Relaxed structures: Al2GaS3

In Al2GaS3, every S atom was replaced by Se or Te. Each began in the structure of Al2GaS3, and the atoms and the lattice relaxed within its symmetry.

Al2GaS3 (C2/m), relaxed in HSE06+D3 (VASP):
{"group": "C2/m", "cell": {"a": 16.403, "b": 3.57, "c": 9.575, "beta": 105.85}, "sites": [["Al", "4i", 0.071, 0, 0.0982], ["Al", "4i", 0.2451, 0, 0.7077], ["Ga", "4i", 0.1463, 0.5, 0.4261], ["S", "4i", 0.054, 0, 0.3304], ["S", "4i", 0.1554, 0.5, 0.6777], ["S", "4i", 0.157, 0.5, 0.0703]]}

Al2GaS3 (C2/m), relaxed in r2SCAN+D3(BJ) (VASP):
{"group": "C2/m", "cell": {"a": 16.03, "b": 3.574, "c": 9.435, "beta": 104.1}, "sites": [["Al", "4i", 0.0713, 0, 0.0978], ["Al", "4i", 0.2426, 0, 0.7107], ["Ga", "4i", 0.146, 0.5, 0.427], ["S", "4i", 0.0526, 0, 0.3334], ["S", "4i", 0.1519, 0.5, 0.681], ["S", "4i", 0.1595, 0.5, 0.0681]]}

Al2GaSe3 (C2/m), relaxed in HSE06+D3 (VASP):
{"group": "C2/m", "cell": {"a": 17.051, "b": 3.751, "c": 9.989, "beta": 106.43}, "sites": [["Al", "4i", 0.0687, 0, 0.0944], ["Al", "4i", 0.2492, 0, 0.7048], ["Ga", "4i", 0.1462, 0.5, 0.423], ["Se", "4i", 0.0508, 0, 0.3292], ["Se", "4i", 0.1561, 0.5, 0.0632], ["Se", "4i", 0.1561, 0.5, 0.6763]]}

Al2GaSe3 (C2/m), relaxed in rev-vdW-DF2 (VASP):
{"group": "C2/m", "cell": {"a": 16.662, "b": 3.784, "c": 9.871, "beta": 104.05}, "sites": [["Al", "4i", 0.0686, 0, 0.0939], ["Al", "4i", 0.2464, 0, 0.7088], ["Ga", "4i", 0.1456, 0.5, 0.4245], ["Se", "4i", 0.0476, 0, 0.3337], ["Se", "4i", 0.1508, 0.5, 0.682], ["Se", "4i", 0.1595, 0.5, 0.0588]]}

Al2GaSe3 (C2/m), relaxed in r2SCAN+D3(BJ) (VASP):
{"group": "C2/m", "cell": {"a": 16.742, "b": 3.755, "c": 9.882, "beta": 105.12}, "sites": [["Al", "4i", 0.0689, 0, 0.0939], ["Al", "4i", 0.2473, 0, 0.7071], ["Ga", "4i", 0.1461, 0.5, 0.423], ["Se", "4i", 0.0496, 0, 0.3313], ["Se", "4i", 0.1532, 0.5, 0.6781], ["Se", "4i", 0.1581, 0.5, 0.0612]]}

Al2GaTe3 (C2/m), relaxed in HSE06+D3 (VASP):
{"group": "C2/m", "cell": {"a": 18.05, "b": 4.082, "c": 10.695, "beta": 106.29}, "sites": [["Al", "4i", 0.0645, 0, 0.0879], ["Al", "4i", 0.2436, 0.5, 0.2978], ["Ga", "4i", 0.1441, 0.5, 0.4167], ["Te", "4i", 0.0465, 0, 0.3274], ["Te", "4i", 0.1541, 0.5, 0.0552], ["Te", "4i", 0.1594, 0.5, 0.6729]]}

Al2GaTe3 (C2/m), relaxed in rev-vdW-DF2 (VASP):
{"group": "C2/m", "cell": {"a": 17.664, "b": 4.119, "c": 10.584, "beta": 104.21}, "sites": [["Al", "4i", 0.0646, 0, 0.0874], ["Al", "4i", 0.246, 0.5, 0.2947], ["Ga", "4i", 0.1434, 0.5, 0.4182], ["Te", "4i", 0.0434, 0, 0.3313], ["Te", "4i", 0.1545, 0.5, 0.6779], ["Te", "4i", 0.1574, 0.5, 0.0509]]}

Al2GaTe3 (C2/m), relaxed in r2SCAN+D3(BJ) (VASP):
{"group": "C2/m", "cell": {"a": 17.837, "b": 4.089, "c": 10.637, "beta": 105.61}, "sites": [["Al", "4i", 0.0647, 0, 0.0874], ["Al", "4i", 0.2445, 0.5, 0.2966], ["Ga", "4i", 0.144, 0.5, 0.4163], ["Te", "4i", 0.0456, 0, 0.3283], ["Te", "4i", 0.1555, 0.5, 0.0534], ["Te", "4i", 0.1576, 0.5, 0.6732]]}

Al2GaSe3 (C2/m), held on the lattice of Al2GaS3, relaxed in HSE06+D3 (VASP):
{"group": "C2/m", "cell": {"a": 16.403, "b": 3.57, "c": 9.573, "beta": 105.84}, "sites": [["Al", "4i", 0.0702, 0, 0.0915], ["Al", "4i", 0.2455, 0, 0.7081], ["Ga", "4i", 0.1459, 0.5, 0.4248], ["Se", "4i", 0.0449, 0, 0.3284], ["Se", "4i", 0.1468, 0.5, 0.6814], ["Se", "4i", 0.1611, 0.5, 0.0518]]}

Al2GaSe3 (C2/m), held on the lattice of Al2GaS3, relaxed in rev-vdW-DF2 (VASP):
{"group": "C2/m", "cell": {"a": 15.984, "b": 3.595, "c": 9.426, "beta": 103.24}, "sites": [["Al", "4i", 0.0696, 0, 0.0924], ["Al", "4i", 0.2429, 0, 0.7116], ["Ga", "4i", 0.146, 0.5, 0.4286], ["Se", "4i", 0.0426, 0, 0.3358], ["Se", "4i", 0.1419, 0.5, 0.689], ["Se", "4i", 0.164, 0.5, 0.0489]]}

Al2GaSe3 (C2/m), held on the lattice of Al2GaS3, relaxed in r2SCAN+D3(BJ) (VASP):
{"group": "C2/m", "cell": {"a": 16.033, "b": 3.574, "c": 9.436, "beta": 104.1}, "sites": [["Al", "4i", 0.07, 0, 0.0919], ["Al", "4i", 0.2438, 0, 0.7102], ["Ga", "4i", 0.1457, 0.5, 0.4263], ["Se", "4i", 0.0439, 0, 0.3326], ["Se", "4i", 0.1442, 0.5, 0.6849], ["Se", "4i", 0.1629, 0.5, 0.0509]]}
